Relaxed structures: Ba2ZrSnO6

In Ba2ZrSnO6, one Zr atom in 4 was replaced by Sc, In or Hf. All runs used one cell of 40 atoms, in which the atoms and the lattice relaxed.

Sc substituting for Zr in Ba2ZrSnO6 (P4/mmm), 1 in 4, spin-polarized, relaxed in PBE (VASP):
{"group": "I4/mmm", "cell": {"a": 8.447, "c": 16.754}, "sites": [["Ba", "16m", 0.2465, 0.2465, 0.1252], ["O", "4e", 0, 0, 0.1276], ["O", "4e", 0, 0, 0.3742], ["O", "8g", 0, 0.5, 0.1262], ["O", "8i", 0, 0.2519, 0], ["O", "8j", 0, 0.2495, 0.5], ["O", "16n", 0, 0.2506, 0.2505], ["Sc", "2a", 0, 0, 0], ["Sn", "4d", 0, 0.5, 0.25], ["Sn", "4e", 0, 0, 0.2506], ["Zr", "2b", 0, 0, 0.5], ["Zr", "4c", 0, 0.5, 0]]}

In substituting for Zr in Ba2ZrSnO6 (P4/mmm), 1 in 4, spin-polarized, relaxed in PBE (VASP):
{"group": "I4/mmm", "cell": {"a": 8.461, "c": 16.832}, "sites": [["Ba", "16m", 0.2464, 0.2464, 0.1256], ["In", "2a", 0, 0, 0], ["O", "4e", 0, 0, 0.1311], ["O", "4e", 0, 0, 0.3748], ["O", "8g", 0, 0.5, 0.1263], ["O", "8i", 0, 0.2555, 0], ["O", "8j", 0, 0.2493, 0.5], ["O", "16n", 0, 0.2508, 0.2517], ["Sn", "4d", 0, 0.5, 0.25], ["Sn", "4e", 0, 0, 0.2522], ["Zr", "2b", 0, 0, 0.5], ["Zr", "4c", 0, 0.5, 0]]}

Hf substituting for Zr in Ba2ZrSnO6 (P4/mmm), 1 in 4, relaxed in PBE (VASP):
{"group": "I4/mmm", "cell": {"a": 8.437, "c": 16.738}, "sites": [["Ba", "16m", 0.2498, 0.2498, 0.1264], ["Hf", "2a", 0, 0, 0], ["O", "4e", 0, 0, 0.125], ["O", "4e", 0, 0, 0.3739], ["O", "8g", 0, 0.5, 0.1259], ["O", "8i", 0, 0.2487, 0], ["O", "8j", 0, 0.2501, 0.5], ["O", "16n", 0, 0.2499, 0.2497], ["Sn", "4d", 0, 0.5, 0.25], ["Sn", "4e", 0, 0, 0.2496], ["Zr", "2b", 0, 0, 0.5], ["Zr", "4c", 0, 0.5, 0]]}
